Computed properties of NbAl5 (Cm)

This crystal was modelled from TaAl5 (Cm) by replacing Ta by Nb.

How was it computed?
The DFT code relaxed the cell in r2SCAN, with the DFT code's soft PAW datasets, plane waves to 500 eV, Gaussian smearing of 0.1 eV. A copy was also relaxed with PBEsol.

Computing times, on virtual CPUs of a shared AMD EPYC server
Method | k-points | One run
r2SCAN | 13×13×6 | 89 s on 1 CPU
PBEsol | 13×13×6 | 60 s on 1 CPU
r2SCAN+D3(BJ)+SOC | 13×13×6 | 94 s on 2 CPUs
HSE06 | 11×11×5 | 65 s on 4 CPUs
HSE12 | 11×11×5 | 76 s on 4 CPUs
PBEsol+DMFT (w2dynamics) | 12×12×6 | not given
One run is the wall time to compute the 6-atom cell from scratch, at fixed geometry with those k-points, plus any analysis of its bands, orbitals and charges, which differs between methods. DMFT's k-points and times are for primitive cells, which can have fewer atoms, and one run covers its bands and all the iterations of its loop.

The plasma energy is the unscreened one, from the bands' slopes on the Fermi surface, which was sampled on a fine grid of its own, and not on the k-mesh. It is not the plasmon's energy, which is shifted by transitions between bands. Among metals that have been measured, Drude fits to optical data mostly come within 10% of such values for simple and noble metals. They are up to about 40% lower for transition metals and their compounds, and lower still for strongly correlated ones. The mean over directions is a root mean square. The resistivity is only the part that phonons cause in a perfect, ordered crystal, by the Boltzmann equation with harmonic phonons and no thermal expansion. In tests, half of 74 compounds measured 1.1 to 2 times r2SCAN's value, or 1.2 to 2.1 times PBEsol's, in part from their defects. A quarter measured more, carbides often several times as much, and a few about a third less than was computed. The mean over directions is the inverse of the mean conductivity, and is near a polycrystal's value.

Where are the atoms?
data_NbAl5
_symmetry_space_group_name_H-M 'Cm'
_symmetry_Int_Tables_number 8
_cell_length_a 10.284
_cell_length_b 2.949
_cell_length_c 6.619
_cell_angle_alpha 90
_cell_angle_beta 104.43
_cell_angle_gamma 90
loop_
_atom_site_label
_atom_site_fract_x
_atom_site_fract_y
_atom_site_fract_z
Al1 0.0556 0 0.6126
Al2 0.3393 0 0.6719
Al3 0.3879 0 0.2799
Al4 0.6625 0 0.3399
Al5 0.7218 0 0.949
Nb1 0 0 0.0017

What is known of its stability?
At 0 K, r2SCAN finds no imaginary vibration in a supercell of 300 atoms, though the machine-learned potential SevenNet-l3i5 finds it unstable, with imaginary vibration in a supercell of 24 atoms (down to 45i cm⁻¹).

What does the calculation predict?
Property | Method and value
Formation energy (eV/atom) | r2SCAN gives −0.170, PBEsol gives −0.152
Volume per atom (Å³) | r2SCAN gives 16.20, PBEsol gives 16.21
Resistivity from phonons at 300 K (mean over directions), in μΩ cm | r2SCAN gives 13.5, PBEsol gives 15.4
Drude plasma energy (mean over directions), in eV | r2SCAN gives 5.63, PBEsol gives 5.39

It has no band gap in r2SCAN, and the states at the Fermi level are mainly Al p and Nb d. It has none in HSE06 or HSE12 either. Dynamical mean-field theory (PBEsol+DMFT in w2dynamics; U = 3 eV and J = 0.48 eV on Nb d) describes the paramagnet at 600 K. Such results depend on U and J. The paramagnet is a Fermi liquid. It has a mass enhancement of 1.0 and no large unscreened d moment.